Relaxed structures: SnSi3C2Ge2

In SnSi3C2Ge2, every Sn atom was replaced by Nb, Ta or Pb. Each began in the structure of SnSi3C2Ge2, and the atoms and the lattice relaxed within its symmetry.

SnSi3C2Ge2 (P3m1), relaxed in PBEsol (our DFT code):
{"group": "P3m1", "cell": {"a": 3.589, "c": 12.042}, "sites": [["C", "1b", "1/3", "2/3", 0.7528], ["C", "1c", "2/3", "1/3", 0.2329], ["Ge", "1a", 0, 0, 0.5114], ["Ge", "1a", 0, 0, 0.9919], ["Si", "1a", 0, 0, 0.7949], ["Si", "1b", "1/3", "2/3", 0.5938], ["Si", "1c", "2/3", "1/3", 0.0757], ["Sn", "1a", 0, 0, 0.2945]]}

SnSi3C2Ge2 (P3m1), relaxed in PBEsol+D3 (GPAW):
{"group": "P3m1", "cell": {"a": 3.584, "c": 12.042}, "sites": [["C", "1b", "1/3", "2/3", 0.753], ["C", "1c", "2/3", "1/3", 0.2336], ["Ge", "1a", 0, 0, 0.5105], ["Ge", "1a", 0, 0, 0.9917], ["Si", "1a", 0, 0, 0.7945], ["Si", "1b", "1/3", "2/3", 0.5941], ["Si", "1c", "2/3", "1/3", 0.0764], ["Sn", "1a", 0, 0, 0.2943]]}

SnSi3C2Ge2 (P3m1), relaxed in revPBE+D3(BJ) (CP2K):
{"group": "P3m1", "cell": {"a": 3.582, "c": 11.992}, "sites": [["C", "1b", "1/3", "2/3", 0.7523], ["C", "1c", "2/3", "1/3", 0.232], ["Ge", "1a", 0, 0, 0.5118], ["Ge", "1a", 0, 0, 0.9922], ["Si", "1a", 0, 0, 0.7958], ["Si", "1b", "1/3", "2/3", 0.5935], ["Si", "1c", "2/3", "1/3", 0.0753], ["Sn", "1a", 0, 0, 0.295]]}

NbSi3C2Ge2 (P3m1), relaxed in PBEsol (our DFT code):
{"group": "P3m1", "cell": {"a": 3.376, "c": 12.651}, "sites": [["C", "1b", "1/3", "2/3", 0.7547], ["C", "1c", "2/3", "1/3", 0.2302], ["Ge", "1a", 0, 0, 0.4979], ["Ge", "1a", 0, 0, 0.9863], ["Nb", "1a", 0, 0, 0.2941], ["Si", "1a", 0, 0, 0.7966], ["Si", "1b", "1/3", "2/3", 0.6031], ["Si", "1c", "2/3", "1/3", 0.085]]}

NbSi3C2Ge2 (P3m1), relaxed in r2SCAN (our DFT code):
{"group": "P3m1", "cell": {"a": 3.475, "c": 12.312}, "sites": [["C", "1b", "1/3", "2/3", 0.7544], ["C", "1c", "2/3", "1/3", 0.2319], ["Ge", "1a", 0, 0, 0.5006], ["Ge", "1a", 0, 0, 0.9926], ["Nb", "1a", 0, 0, 0.2893], ["Si", "1a", 0, 0, 0.7988], ["Si", "1b", "1/3", "2/3", 0.5985], ["Si", "1c", "2/3", "1/3", 0.0819]]}

TaSi3C2Ge2 (P3m1), relaxed in PBEsol (our DFT code):
{"group": "P3m1", "cell": {"a": 3.368, "c": 12.649}, "sites": [["C", "1b", "1/3", "2/3", 0.7543], ["C", "1c", "2/3", "1/3", 0.2307], ["Ge", "1a", 0, 0, 0.4978], ["Ge", "1a", 0, 0, 0.986], ["Si", "1a", 0, 0, 0.7963], ["Si", "1b", "1/3", "2/3", 0.6028], ["Si", "1c", "2/3", "1/3", 0.0849], ["Ta", "1a", 0, 0, 0.2951]]}

TaSi3C2Ge2 (P3m1), relaxed in r2SCAN (our DFT code):
{"group": "P3m1", "cell": {"a": 3.48, "c": 12.241}, "sites": [["C", "1b", "1/3", "2/3", 0.7539], ["C", "1c", "2/3", "1/3", 0.2337], ["Ge", "1a", 0, 0, 0.5004], ["Ge", "1a", 0, 0, 0.9934], ["Si", "1a", 0, 0, 0.7984], ["Si", "1b", "1/3", "2/3", 0.5968], ["Si", "1c", "2/3", "1/3", 0.082], ["Ta", "1a", 0, 0, 0.2895]]}

PbSi3C2Ge2 (P3m1), relaxed in PBEsol (our DFT code):
{"group": "P3m1", "cell": {"a": 3.637, "c": 12.174}, "sites": [["C", "1b", "1/3", "2/3", 0.7537], ["C", "1c", "2/3", "1/3", 0.2258], ["Ge", "1a", 0, 0, 0.5174], ["Ge", "1a", 0, 0, 0.9907], ["Pb", "1a", 0, 0, 0.2964], ["Si", "1a", 0, 0, 0.7958], ["Si", "1b", "1/3", "2/3", 0.5963], ["Si", "1c", "2/3", "1/3", 0.0719]]}

PbSi3C2Ge2 (P3m1), relaxed in PBEsol+D3 (GPAW):
{"group": "P3m1", "cell": {"a": 3.631, "c": 12.163}, "sites": [["C", "1b", "1/3", "2/3", 0.7537], ["C", "1c", "2/3", "1/3", 0.2268], ["Ge", "1a", 0, 0, 0.5162], ["Ge", "1a", 0, 0, 0.9906], ["Pb", "1a", 0, 0, 0.2962], ["Si", "1a", 0, 0, 0.7955], ["Si", "1b", "1/3", "2/3", 0.5963], ["Si", "1c", "2/3", "1/3", 0.0726]]}

PbSi3C2Ge2 (P3m1), relaxed in r2SCAN (our DFT code):
{"group": "P3m1", "cell": {"a": 3.654, "c": 12.181}, "sites": [["C", "1b", "1/3", "2/3", 0.7526], ["C", "1c", "2/3", "1/3", 0.2253], ["Ge", "1a", 0, 0, 0.518], ["Ge", "1a", 0, 0, 0.9919], ["Pb", "1a", 0, 0, 0.2966], ["Si", "1a", 0, 0, 0.7974], ["Si", "1b", "1/3", "2/3", 0.5948], ["Si", "1c", "2/3", "1/3", 0.0714]]}

PbSi3C2Ge2 (P3m1), relaxed in revPBE+D3(BJ) (CP2K):
{"group": "P3m1", "cell": {"a": 3.628, "c": 12.103}, "sites": [["C", "1b", "1/3", "2/3", 0.7526], ["C", "1c", "2/3", "1/3", 0.2262], ["Ge", "1a", 0, 0, 0.5168], ["Ge", "1a", 0, 0, 0.9916], ["Pb", "1a", 0, 0, 0.2968], ["Si", "1a", 0, 0, 0.7968], ["Si", "1b", "1/3", "2/3", 0.5951], ["Si", "1c", "2/3", "1/3", 0.0723]]}
